Tetragonal AuO4I from first principles

This crystal was modelled from AgO4I (I-42m; itself made from AgO4Cl by substitution) by replacing Ag by Au.

How was it computed?
We optimised the atoms and lattice with plane-wave PBE+D3(BJ) in VASP, keeping the symmetry. For comparison we relaxed it with LDA (Quantum ESPRESSO).

Computing times, on virtual CPUs of a shared server
Method | k-points | One run
PBE+D3(BJ) (VASP) | 9×9×9 | not given
LDA (Quantum ESPRESSO) | 9×9×9 | 2.6 min on 2 CPUs
r2SCAN+rVV10 (VASP) | 9×9×9 | not given
HSE06+D3(BJ) (VASP) | 5×5×5 | not given
One run is the wall time to compute the 6-atom cell from scratch, at fixed geometry with those k-points, plus any analysis of its bands, orbitals and charges, which differs between methods.

A machine-learned potential finds that this structure, once disturbed, distorts and gains at least 176 meV per atom. Relaxed with PBE+D3(BJ) (GPAW) in place of PBE+D3(BJ) (VASP), this cell has proportions that differ by 4%, so its geometry is uncertain. The density of states is a broadened average over interpolated bands, and can be 20% or more from the value at the Fermi level itself. The formation energy's elemental references include the I2 molecule.

Where are the atoms?
The crystal is tetragonal (I-42m). Its primitive cell in extended XYZ format, in Å:
6
Lattice="-2.5842 2.5842 3.6041 2.5842 -2.5842 3.6041 2.5842 2.5842 -3.6041" pbc="T T T"
O 1.472 1.472 2.652
O -1.472 1.472 4.556
O 1.112 1.112 -0.952
O 1.472 -1.472 4.556
Au 0 0 3.604
I 0 0 0

What does the calculation predict?
Formation energy (eV/atom): PBE+D3(BJ) gives 0.077
Volume per atom (Å³): PBE+D3(BJ) gives 16.05, LDA gives 14.65
Density of states at E_F (states/eV per atom): PBE+D3(BJ) gives 0.23, LDA gives 0.24

It has no band gap in PBE+D3(BJ), and the states at the Fermi level are mainly Au d and O p. In GPAW, PBE+D3(BJ) gives a formation energy of 0.250 eV/atom and a volume per atom of 16.55 Å³.

What is known of its stability?
At 0 K, local-orbital revPBE+D3(BJ) in the program CP2K finds it unstable, with imaginary vibration at the zone centre (down to 78i cm⁻¹). In PBE+D3(BJ) it is unstable against its elements.